Relaxed structures: Ni2MnGa

Films of Ni2MnGa with (100) faces were cut to different thicknesses. Each has the bulk's composition, and bare surfaces. Indices refer to the conventional cell of the ordered crystal (I4/mmm). On the tetragonal axes of the simpler crystal in which Mn and Ga aren't told apart, (100) is of the type {110}. The in-plane lattice was held at the bulk's, and all atoms relaxed.

The (100) surface of Ni2MnGa (I4/mmm), 3.7 Å film, spin-polarized, relaxed in PBEsol (Quantum ESPRESSO):
8
Lattice="3.7359 0 0 0 6.6653 0 0 0 14.8667" pbc="T T F"
Mn 1.868 0 6.318
Ga 1.868 3.333 6.464
Ni 0 1.827 6.655
Ni 0 4.838 6.655
Ni 1.868 1.505 8.212
Ni 1.868 5.16 8.212
Ga 0 0 8.402
Mn 0 3.333 8.548

The (100) surface of Ni2MnGa (I4/mmm), 5.6 Å film, spin-polarized, relaxed in PBEsol (Quantum ESPRESSO):
12
Lattice="3.7359 0 0 0 6.6653 0 0 0 16.7334" pbc="T T F"
Mn 1.868 0 6.396
Ga 1.868 3.333 6.432
Ni 0 1.74 6.625
Ni 0 4.925 6.625
Ga 0 0 8.367
Ni 1.868 1.645 8.367
Mn 0 3.333 8.367
Ni 1.868 5.02 8.367
Ni 0 1.74 10.109
Ni 0 4.925 10.109
Mn 1.868 0 10.337
Ga 1.868 3.333 10.301

The (100) surface of Ni2MnGa (I4/mmm), 7.5 Å film, spin-polarized, relaxed in PBEsol (Quantum ESPRESSO):
16
Lattice="3.7359 0 0 0 6.6653 0 0 0 18.6001" pbc="T T F"
Mn 1.868 0 6.403
Ga 1.868 3.333 6.409
Ni 0 1.765 6.614
Ni 0 4.9 6.614
Ga 0 0 8.33
Ni 1.868 1.665 8.37
Mn 0 3.333 8.389
Ni 1.868 5.001 8.37
Mn 1.868 0 10.211
Ni 0 1.668 10.23
Ni 0 4.997 10.23
Ga 1.868 3.333 10.27
Ni 1.868 1.568 11.986
Ni 1.868 5.098 11.986
Ga 0 0 12.191
Mn 0 3.333 12.197
